Relaxed structures: MoGe2

A uniaxial stress strained MoGe2 along [100]. Positive strain is tensile. The atoms and the rest of the lattice relaxed, so that the only stress is the imposed one.

MoGe2 (I4/mmm), relaxed in LDA (VASP):
{"group": "I4/mmm", "cell": {"a": 3.287, "c": 8.166}, "sites": [["Ge", "4e", 0, 0, 0.338], ["Mo", "2a", 0, 0, 0]]}

MoGe2 (I4/mmm), relaxed in rSCAN (VASP):
{"group": "I4/mmm", "cell": {"a": 3.32, "c": 8.195}, "sites": [["Ge", "4e", 0, 0, 0.3384], ["Mo", "2a", 0, 0, 0]]}

MoGe2 (I4/mmm), relaxed in MS-PBEl (VASP):
{"group": "I4/mmm", "cell": {"a": 3.316, "c": 8.184}, "sites": [["Ge", "4e", 0, 0, 0.338], ["Mo", "2a", 0, 0, 0]]}

MoGe2 (I4/mmm), -1.2% uniaxial strain along [100], relaxed in r2SCAN (our DFT code):
{"group": "Immm", "cell": {"a": 3.28, "b": 3.33, "c": 8.208}, "sites": [["Ge", "4i", 0, 0, 0.3384], ["Mo", "2a", 0, 0, 0]]}

MoGe2 (I4/mmm), -1.2% uniaxial strain along [100], relaxed in PBEsol (our DFT code):
{"group": "Immm", "cell": {"a": 3.257, "b": 3.309, "c": 8.206}, "sites": [["Ge", "4i", 0, 0, 0.3378], ["Mo", "2a", 0, 0, 0]]}

MoGe2 (I4/mmm), -1.2% uniaxial strain along [100], relaxed in LDA (VASP):
{"group": "Immm", "cell": {"a": 3.248, "b": 3.299, "c": 8.186}, "sites": [["Ge", "4i", 0, 0, 0.3381], ["Mo", "2a", 0, 0, 0]]}

MoGe2 (I4/mmm), -1.2% uniaxial strain along [100], relaxed in rSCAN (VASP):
{"group": "Immm", "cell": {"a": 3.28, "b": 3.33, "c": 8.214}, "sites": [["Ge", "4i", 0, 0, 0.3384], ["Mo", "2a", 0, 0, 0]]}

MoGe2 (I4/mmm), -1.2% uniaxial strain along [100], relaxed in MS-PBEl (VASP):
{"group": "Immm", "cell": {"a": 3.276, "b": 3.324, "c": 8.204}, "sites": [["Ge", "4i", 0, 0, 0.3381], ["Mo", "2a", 0, 0, 0]]}

MoGe2 (I4/mmm), -1.2% uniaxial strain along [100], relaxed in HSE06 (our DFT code):
{"group": "Immm", "cell": {"a": 3.264, "b": 3.314, "c": 8.174}, "sites": [["Ge", "4i", 0, 0, 0.3387], ["Mo", "2a", 0, 0, 0]]}

MoGe2 (I4/mmm), -2.4% uniaxial strain along [100], relaxed in r2SCAN (our DFT code):
{"group": "Immm", "cell": {"a": 3.24, "b": 3.341, "c": 8.227}, "sites": [["Ge", "4i", 0, 0, 0.3384], ["Mo", "2a", 0, 0, 0]]}

MoGe2 (I4/mmm), -2.4% uniaxial strain along [100], relaxed in PBEsol (our DFT code):
{"group": "Immm", "cell": {"a": 3.218, "b": 3.321, "c": 8.227}, "sites": [["Ge", "4i", 0, 0, 0.3379], ["Mo", "2a", 0, 0, 0]]}

MoGe2 (I4/mmm), -2.4% uniaxial strain along [100], relaxed in LDA (VASP):
{"group": "Immm", "cell": {"a": 3.208, "b": 3.311, "c": 8.208}, "sites": [["Ge", "4i", 0, 0, 0.3381], ["Mo", "2a", 0, 0, 0]]}

MoGe2 (I4/mmm), -2.4% uniaxial strain along [100], relaxed in rSCAN (VASP):
{"group": "Immm", "cell": {"a": 3.24, "b": 3.341, "c": 8.235}, "sites": [["Ge", "4i", 0, 0, 0.3385], ["Mo", "2a", 0, 0, 0]]}

MoGe2 (I4/mmm), -2.4% uniaxial strain along [100], relaxed in HSE06 (our DFT code):
{"group": "Immm", "cell": {"a": 3.224, "b": 3.324, "c": 8.192}, "sites": [["Ge", "4i", 0, 0, 0.3387], ["Mo", "2a", 0, 0, 0]]}

MoGe2 (I4/mmm), -3.6% uniaxial strain along [100], relaxed in r2SCAN (our DFT code):
{"group": "Immm", "cell": {"a": 3.2, "b": 3.353, "c": 8.249}, "sites": [["Ge", "4i", 0, 0, 0.3384], ["Mo", "2a", 0, 0, 0]]}

MoGe2 (I4/mmm), -3.6% uniaxial strain along [100], relaxed in PBEsol (our DFT code):
{"group": "Immm", "cell": {"a": 3.178, "b": 3.334, "c": 8.25}, "sites": [["Ge", "4i", 0, 0, 0.338], ["Mo", "2a", 0, 0, 0]]}

MoGe2 (I4/mmm), -3.6% uniaxial strain along [100], relaxed in LDA (VASP):
{"group": "Immm", "cell": {"a": 3.169, "b": 3.324, "c": 8.232}, "sites": [["Ge", "4i", 0, 0, 0.3383], ["Mo", "2a", 0, 0, 0]]}

MoGe2 (I4/mmm), -3.6% uniaxial strain along [100], relaxed in rSCAN (VASP):
{"group": "Immm", "cell": {"a": 3.2, "b": 3.353, "c": 8.258}, "sites": [["Ge", "4i", 0, 0, 0.3385], ["Mo", "2a", 0, 0, 0]]}

MoGe2 (I4/mmm), -3.6% uniaxial strain along [100], relaxed in MS-PBEl (VASP):
{"group": "Immm", "cell": {"a": 3.197, "b": 3.343, "c": 8.247}, "sites": [["Ge", "4i", 0, 0, 0.3382], ["Mo", "2a", 0, 0, 0]]}

MoGe2 (I4/mmm), -3.6% uniaxial strain along [100], relaxed in HSE06 (our DFT code):
{"group": "Immm", "cell": {"a": 3.184, "b": 3.336, "c": 8.211}, "sites": [["Ge", "4i", 0, 0, 0.3388], ["Mo", "2a", 0, 0, 0]]}

MoGe2 (I4/mmm), -3.6% uniaxial strain along [100], relaxed in WC (SIESTA):
{"group": "Immm", "cell": {"a": 3.198, "b": 3.356, "c": 8.313}, "sites": [["Ge", "4i", 0, 0, 0.3379], ["Mo", "2a", 0, 0, 0]]}

MoGe2 (I4/mmm), -3.6% uniaxial strain along [100], other dimensions held, relaxed in r2SCAN (our DFT code):
{"group": "Immm", "cell": {"a": 3.2, "b": 3.319, "c": 8.19}, "sites": [["Ge", "4i", 0, 0, 0.338], ["Mo", "2a", 0, 0, 0]]}

MoGe2 (I4/mmm), -3.6% uniaxial strain along [100], other dimensions held, relaxed in PBEsol (our DFT code):
{"group": "Immm", "cell": {"a": 3.178, "b": 3.297, "c": 8.187}, "sites": [["Ge", "4i", 0, 0, 0.3375], ["Mo", "2a", 0, 0, 0]]}

MoGe2 (I4/mmm), -3.6% uniaxial strain along [100], other dimensions held, relaxed in LDA (VASP):
{"group": "Immm", "cell": {"a": 3.169, "b": 3.287, "c": 8.166}, "sites": [["Ge", "4i", 0, 0, 0.3378], ["Mo", "2a", 0, 0, 0]]}

MoGe2 (I4/mmm), -3.6% uniaxial strain along [100], other dimensions held, relaxed in rSCAN (VASP):
{"group": "Immm", "cell": {"a": 3.2, "b": 3.32, "c": 8.195}, "sites": [["Ge", "4i", 0, 0, 0.3381], ["Mo", "2a", 0, 0, 0]]}

MoGe2 (I4/mmm), -3.6% uniaxial strain along [100], other dimensions held, relaxed in MS-PBEl (VASP):
{"group": "Immm", "cell": {"a": 3.197, "b": 3.316, "c": 8.183}, "sites": [["Ge", "4i", 0, 0, 0.3381], ["Mo", "2a", 0, 0, 0]]}

MoGe2 (I4/mmm), -3.6% uniaxial strain along [100], other dimensions held, relaxed in HSE06 (our DFT code):
{"group": "Immm", "cell": {"a": 3.184, "b": 3.303, "c": 8.159}, "sites": [["Ge", "4i", 0, 0, 0.3384], ["Mo", "2a", 0, 0, 0]]}
